Relaxed structures: Si31Cl

A second Cl atom was put on Si sites at different distances from the first, in Cl-doped Si. All runs used one cell of 32 atoms, in which the atoms and the lattice relaxed.

Si31Cl (R3m), spin-polarized, relaxed in PBEsol (VASP):
{"group": "R3m", "cell": {"a": 15.412, "c": 9.484}, "sites": [["Cl", "3a", 0, 0, 0.7899], ["Si", "3a", 0, 0, 0.0268], ["Si", "9b", 0.0003, 0.5002, 0.9961], ["Si", "9b", 0.0833, 0.1666, 0.412], ["Si", "9b", 0.0941, 0.1882, 0.6543], ["Si", "9b", 0.1667, 0.3334, 0.0815], ["Si", "9b", 0.1675, 0.0837, 0.333], ["Si", "9b", 0.1701, 0.0851, 0.085], ["Si", "18c", 0.0006, 0.2506, 0.9991], ["Si", "18c", 0.0825, 0.4139, 0.4171]]}

Si15Cl (R-3m), close pair, relaxed in PBEsol (VASP):
{"group": "R-3m", "cell": {"a": 15.482, "c": 9.466}, "sites": [["Cl", "6c", 0, 0, 0.3272], ["Si", "18h", 0, 0.5, 0.3759], ["Si", "18h", 0.084, 0.168, 0.0374], ["Si", "18h", 0.0923, 0.1846, 0.2823], ["Si", "36i", 0.0014, 0.252, 0.6245]]}

Si15Cl (Cm), middle pair, relaxed in PBEsol (VASP):
{"group": "Cm", "cell": {"a": 10.952, "b": 15.469, "c": 9.445, "beta": 124.78}, "sites": [["Cl", "2a", 0.2091, 0.5, 0.6863], ["Cl", "2a", 0.2908, 0.5, 0.065], ["Si", "2a", 0.0055, 0, 0.5105], ["Si", "2a", 0.0281, 0, 0.2788], ["Si", "2a", 0.248, 0, 0.9981], ["Si", "2a", 0.2519, 0, 0.7532], ["Si", "2a", 0.4718, 0, 0.4725], ["Si", "2a", 0.4944, 0, 0.2409], ["Si", "4b", 0.0007, 0.2506, 0.2515], ["Si", "4b", 0.1103, 0.3603, 0.0006], ["Si", "4b", 0.1246, 0.3752, 0.254], ["Si", "4b", 0.1272, 0.1252, 0.0013], ["Si", "4b", 0.1274, 0.1278, 0.251], ["Si", "4b", 0.2466, 0.2491, 0.7487], ["Si", "4b", 0.2534, 0.2491, 0.0027], ["Si", "4b", 0.3725, 0.1278, 0.5003], ["Si", "4b", 0.3728, 0.1252, 0.75], ["Si", "4b", 0.3753, 0.3752, 0.4973], ["Si", "4b", 0.3897, 0.3603, 0.7508], ["Si", "4b", 0.4993, 0.2506, 0.4999]]}

Si15Cl (Cm), far pair, relaxed in PBEsol (VASP):
{"group": "Cm", "cell": {"a": 11.365, "b": 14.63, "c": 9.391, "beta": 125.91}, "sites": [["Cl", "2a", 0.1316, 0, 0.9561], ["Cl", "2a", 0.1911, 0, 0.3073], ["Si", "2a", 0.2249, 0.5, 0.9734], ["Si", "2a", 0.2517, 0.5, 0.2424], ["Si", "2a", 0.3621, 0, 0.1176], ["Si", "2a", 0.4837, 0, 0.6988], ["Si", "2a", 0.487, 0.5, 0.5111], ["Si", "2a", 0.4939, 0, 0.4392], ["Si", "4b", 0.0885, 0.14, 0.237], ["Si", "4b", 0.1101, 0.1267, 0.4999], ["Si", "4b", 0.1346, 0.3731, 0.4924], ["Si", "4b", 0.1386, 0.3637, 0.2452], ["Si", "4b", 0.2425, 0.2412, 0.9797], ["Si", "4b", 0.2605, 0.2353, 0.2424], ["Si", "4b", 0.3534, 0.3758, 0.9712], ["Si", "4b", 0.3661, 0.1293, 0.728], ["Si", "4b", 0.3685, 0.4092, 0.7341], ["Si", "4b", 0.3967, 0.1276, 0.999], ["Si", "4b", 0.4903, 0.268, 0.7442], ["Si", "4b", 0.4979, 0.2427, 0.5037]]}
